Crystal record: Ta3GeSi5 (Imm2)

Ta3GeSi5 was built from W3GeSi5 (Imm2; itself made from WSi2 by substitution) by replacing W by Ta.

How was it computed?
Structure relaxed by PBE in the program GPAW. Relaxed separately: the machine-learned potential PET-OMAD-S.

Computing times, on virtual CPUs of a shared server
Method | k-points | One run
PBE (GPAW) | 9×9×9 | 2.5 min on 8 CPUs
r2SCAN (VASP) | 9×9×9 | not given
PET-OMAD-S | n/a | under 1 s on 1 CPU
One run is the wall time to compute the 9-atom cell from scratch, at fixed geometry with those k-points, plus any analysis of its bands, orbitals and charges, which differs between methods.

The density of states is a broadened average over interpolated bands, and can be 20% or more from the value at the Fermi level itself.

Where are the atoms?
The crystal is orthorhombic (Imm2). Its primitive cell in POSCAR format:
Ta3GeSi5
1.0
-3.3046 0 0
-1.6523 4.9632 -4.1374
1.6523 -4.9632 -4.1374
Si Ge Ta
5 1 3
Direct
0 0.3293 0.3293
0.6669 0.0006 0.3345
0.6698 0.665 0.0046
0.3331 0.3345 0.0006
0.3302 0.0046 0.665
0 0.6685 0.6685
0 0.0016 0.0016
0.6682 0.3298 0.6662
0.3318 0.6662 0.3298

What does the calculation predict?
Formation energy (eV/atom): PBE gives −0.357, PET-OMAD-S gives −0.442
Volume per atom (Å³): PBE gives 15.08, PET-OMAD-S gives 14.66
Bulk modulus (GPa): PET-OMAD-S gives 169
Density of states at E_F (states/eV per atom): PBE gives 0.28

It has no band gap in PBE, and the states at the Fermi level are mainly Ta d.

What is known of its stability?
At 0 K, PET-OMAD-S finds no imaginary vibration in a supercell of 18 atoms.